Relaxed structures: InAlPAs

In InAlPAs, one P atom in 9 was replaced by S or Ge. All runs used one cell of 36 atoms, in which the atoms and the lattice relaxed.

InAlPAs (P3m1), relaxed in PBE (GPAW):
{"group": "P3m1", "cell": {"a": 4.108, "c": 6.793}, "sites": [["Al", "1c", "2/3", "1/3", 0.0079], ["As", "1c", "2/3", "1/3", 0.6434], ["In", "1a", 0, 0, 0.4893], ["P", "1a", 0, 0, 0.1094]]}

S substituting for P in InAlPAs (P3m1), 1 in 9, spin-polarized, relaxed in PBE (GPAW):
{"group": "R3m", "cell": {"a": 12.361, "c": 20.418}, "sites": [["Al", "9b", 0.1044, 0.5522, 0.9977], ["Al", "9b", 0.1108, 0.2216, 0.664], ["Al", "9b", 0.1111, 0.2222, 0.998], ["As", "9b", 0.1078, 0.5539, 0.7862], ["As", "9b", 0.1106, 0.2213, 0.7853], ["As", "9b", 0.1109, 0.2219, 0.4517], ["In", "3a", 0, 0, 0.1645], ["In", "3a", 0, 0, 0.5035], ["In", "3a", 0, 0, 0.8376], ["In", "18c", 0.0019, 0.3346, 0.5037], ["P", "3a", 0, 0, 0.63], ["P", "3a", 0, 0, 0.9644], ["P", "18c", 0.0008, 0.3338, 0.6303], ["S", "3a", 0, 0, 0.2971]]}

Ge substituting for P in InAlPAs (P3m1), 1 in 9, relaxed in PBE (GPAW):
{"group": "R3m", "cell": {"a": 12.302, "c": 20.56}, "sites": [["Al", "9b", 0.1077, 0.5538, 0.9973], ["Al", "9b", 0.1099, 0.5549, 0.663], ["Al", "9b", 0.1107, 0.5553, 0.3299], ["As", "9b", 0.1083, 0.5542, 0.119], ["As", "9b", 0.1105, 0.2209, 0.1168], ["As", "9b", 0.1106, 0.5553, 0.4517], ["Ge", "3a", 0, 0, 0.2993], ["In", "3a", 0, 0, 0.1733], ["In", "3a", 0, 0, 0.503], ["In", "3a", 0, 0, 0.8377], ["In", "18c", 0.0009, 0.3323, 0.1716], ["P", "3a", 0, 0, 0.6296], ["P", "3a", 0, 0, 0.9632], ["P", "18c", 0.0009, 0.3353, 0.2969]]}
